Relaxed structures: CaPbTi2O6

In CaPbTi2O6, every Pb atom was replaced by Sr or Sn. Each began in the structure of CaPbTi2O6, and the atoms and the lattice relaxed within its symmetry.

CaPbTi2O6 (Amm2), relaxed in PBE (VASP):
{"group": "Amm2", "cell": {"a": 3.761, "b": 7.608, "c": 9.27}, "sites": [["Ca", "2a", 0, 0, 0.9404], ["O", "2b", 0.5, 0, 0.3063], ["O", "2b", 0.5, 0, 0.7595], ["O", "4d", 0, 0.2472, 0.2899], ["O", "4e", 0.5, 0.2035, 0.042], ["Pb", "2a", 0, 0, 0.4635], ["Ti", "4e", 0.5, 0.2452, 0.2292]]}

CaSrTi2O6 (Amm2), relaxed in PBE (VASP):
{"group": "Amm2", "cell": {"a": 3.877, "b": 7.687, "c": 8.215}, "sites": [["Ca", "2a", 0, 0, 0.9573], ["O", "2b", 0.5, 0, 0.3119], ["O", "2b", 0.5, 0, 0.7358], ["O", "4d", 0, 0.2459, 0.7752], ["O", "4e", 0.5, 0.2053, 0.0241], ["Sr", "2a", 0, 0, 0.5047], ["Ti", "4e", 0.5, 0.2405, 0.2419]]}
